Relaxed structures: WPdNi6

In WPdNi6, every Pd atom was replaced by Co, Cu or Pt. Each began in the structure of WPdNi6, and the atoms and the lattice relaxed within its symmetry.

WPdNi6 (P4/mmm), relaxed in HSE06:
{"group": "P4/mmm", "cell": {"a": 3.59, "c": 7.2}, "sites": [["Ni", "1c", 0.5, 0.5, 0], ["Ni", "1d", 0.5, 0.5, 0.5], ["Ni", "4i", 0, 0.5, 0.2381], ["Pd", "1b", 0, 0, 0.5], ["W", "1a", 0, 0, 0]]}

WPdNi6 (P4/mmm), relaxed in HSEsol:
{"group": "P4/mmm", "cell": {"a": 3.556, "c": 7.122}, "sites": [["Ni", "1c", 0.5, 0.5, 0], ["Ni", "1d", 0.5, 0.5, 0.5], ["Ni", "4i", 0, 0.5, 0.2391], ["Pd", "1b", 0, 0, 0.5], ["W", "1a", 0, 0, 0]]}

WCoNi6 (P4/mmm), spin-polarized, relaxed in PBEsol:
{"group": "P4/mmm", "cell": {"a": 3.551, "c": 6.978}, "sites": [["Co", "1b", 0, 0, 0.5], ["Ni", "1c", 0.5, 0.5, 0], ["Ni", "1d", 0.5, 0.5, 0.5], ["Ni", "4i", 0, 0.5, 0.2534], ["W", "1a", 0, 0, 0]]}

WCoNi6 (P4/mmm), spin-polarized, relaxed in HSE06:
{"group": "P4/mmm", "cell": {"a": 3.579, "c": 7.071}, "sites": [["Co", "1b", 0, 0, 0.5], ["Ni", "1c", 0.5, 0.5, 0], ["Ni", "1d", 0.5, 0.5, 0.5], ["Ni", "4i", 0, 0.5, 0.2479], ["W", "1a", 0, 0, 0]]}

WCoNi6 (P4/mmm), spin-polarized, relaxed in HSEsol:
{"group": "P4/mmm", "cell": {"a": 3.536, "c": 7.001}, "sites": [["Co", "1b", 0, 0, 0.5], ["Ni", "1c", 0.5, 0.5, 0], ["Ni", "1d", 0.5, 0.5, 0.5], ["Ni", "4i", 0, 0.5, 0.2492], ["W", "1a", 0, 0, 0]]}

WCuNi6 (P4/mmm), relaxed in PBEsol:
{"group": "P4/mmm", "cell": {"a": 3.557, "c": 6.983}, "sites": [["Cu", "1b", 0, 0, 0.5], ["Ni", "1c", 0.5, 0.5, 0], ["Ni", "1d", 0.5, 0.5, 0.5], ["Ni", "4i", 0, 0.5, 0.2508], ["W", "1a", 0, 0, 0]]}

WCuNi6 (P4/mmm), relaxed in HSE06:
{"group": "P4/mmm", "cell": {"a": 3.569, "c": 7.007}, "sites": [["Cu", "1b", 0, 0, 0.5], ["Ni", "1c", 0.5, 0.5, 0], ["Ni", "1d", 0.5, 0.5, 0.5], ["Ni", "4i", 0, 0.5, 0.2469], ["W", "1a", 0, 0, 0]]}

WCuNi6 (P4/mmm), relaxed in HSEsol:
{"group": "P4/mmm", "cell": {"a": 3.534, "c": 6.931}, "sites": [["Cu", "1b", 0, 0, 0.5], ["Ni", "1c", 0.5, 0.5, 0], ["Ni", "1d", 0.5, 0.5, 0.5], ["Ni", "4i", 0, 0.5, 0.2481], ["W", "1a", 0, 0, 0]]}

WPtNi6 (P4/mmm), relaxed in PBEsol:
{"group": "P4/mmm", "cell": {"a": 3.595, "c": 7.169}, "sites": [["Ni", "1c", 0.5, 0.5, 0], ["Ni", "1d", 0.5, 0.5, 0.5], ["Ni", "4i", 0, 0.5, 0.2412], ["Pt", "1b", 0, 0, 0.5], ["W", "1a", 0, 0, 0]]}

WPtNi6 (P4/mmm), relaxed in HSE06:
{"group": "P4/mmm", "cell": {"a": 3.599, "c": 7.197}, "sites": [["Ni", "1c", 0.5, 0.5, 0], ["Ni", "1d", 0.5, 0.5, 0.5], ["Ni", "4i", 0, 0.5, 0.2378], ["Pt", "1b", 0, 0, 0.5], ["W", "1a", 0, 0, 0]]}

WPtNi6 (P4/mmm), relaxed in HSEsol:
{"group": "P4/mmm", "cell": {"a": 3.567, "c": 7.124}, "sites": [["Ni", "1c", 0.5, 0.5, 0], ["Ni", "1d", 0.5, 0.5, 0.5], ["Ni", "4i", 0, 0.5, 0.2385], ["Pt", "1b", 0, 0, 0.5], ["W", "1a", 0, 0, 0]]}
